Orthorhombic Pr2FeB2 from first principles

The starting structure is that of Tb2ReC2 (Pnma), with Tb replaced by Pr, Re replaced by Fe, and C replaced by B.

Method
VASP relaxed the atoms and the lattice in PBE, with PBE PAW potentials (B, Fe_pv, Pr_3), a 520 eV cutoff, Gaussian smearing of 0.1 eV and 4×5×3 k-points along the computed cell's own vectors. The spins are collinear and spin–orbit coupling is left out, so no moment has an orbital part. An atom's moment is the part within a sphere round it, so the atoms' moments needn't add up to the cell's.

Computing times, on virtual CPUs of a shared Intel Xeon server
Method | k-points | Work | Runs | Total CPU time
PBE (VASP) | 4×5×3 | 1 cell of 20 atoms, relaxed | 6 | 3 h
A total includes any relaxation, mostly from another method's geometry, and further runs for band edges, spin states, other properties or references, whose cells and meshes can differ.

The 4f electrons of Pr are frozen in the core, as in Pr³⁺, so no computed moment includes theirs. By Hund's rules the free ion has 3.2 μB, from spin and orbit together, and a crystal's field can lower that. The PBE formation energy is against the pure elements, each relaxed by the same method, and has no fitted corrections. In a test on known compounds, such values lay typically 0.05 eV per atom from measured enthalpies, and over 0.18 in one case of ten. It doesn't show whether the crystal is stable against other compounds.

Structure
The crystal is orthorhombic (Pnma). Its 20-atom cell in fractional coordinates:
a, b, c = 6.493, 5.424, 10.763 Å; α, β, γ = 90°, 90°, 90°
B 0.7204 0.75 0.4879
B 0.2796 0.25 0.5121
B 0.2204 0.75 0.0121
B 0.7796 0.25 0.9879
B 0.525 0.75 0.7516
B 0.975 0.25 0.2516
B 0.025 0.75 0.7484
B 0.475 0.25 0.2484
Fe 0.7678 0.75 0.6563
Fe 0.7322 0.25 0.1563
Fe 0.2678 0.75 0.8437
Fe 0.2322 0.25 0.3437
Pr 0.285 0.75 0.5441
Pr 0.215 0.25 0.0441
Pr 0.785 0.75 0.9559
Pr 0.715 0.25 0.4559
Pr 0.9958 0.75 0.2755
Pr 0.5042 0.25 0.7755
Pr 0.4958 0.75 0.2245
Pr 0.0042 0.25 0.7245

Spin moments in μB, without the 4f electrons of Pr, in the same order of atoms:
PBE: 0.00 0.00 0.00 0.00 0.00 0.00 0.00 0.00 0.00 0.00 0.00 0.00 0.00 0.00 0.00 0.00 0.00 0.00 0.00 0.00

Results
Net spin moment of the 20-atom cell, without the 4f electrons of Pr: PBE gives 0.00 μB
Formation energy: PBE gives −0.026 eV/atom
Volume: PBE gives 18.95 Å³ per atom

In PBE the state given has no atom with a moment of 0.1 μB or more, and no gap or one of under 0.1 eV. Its spins started with sizes of 3 μB on Fe. The crystal was first relaxed from a start with parallel spins, and two other patterns of signs were then tried at that geometry. Both ended with much the same moments as the first. An order that wasn't tried may lie lower. The relaxation kept the symmetry of the atoms and their starting spins. Any distortions of under 0.02 Å were then averaged out.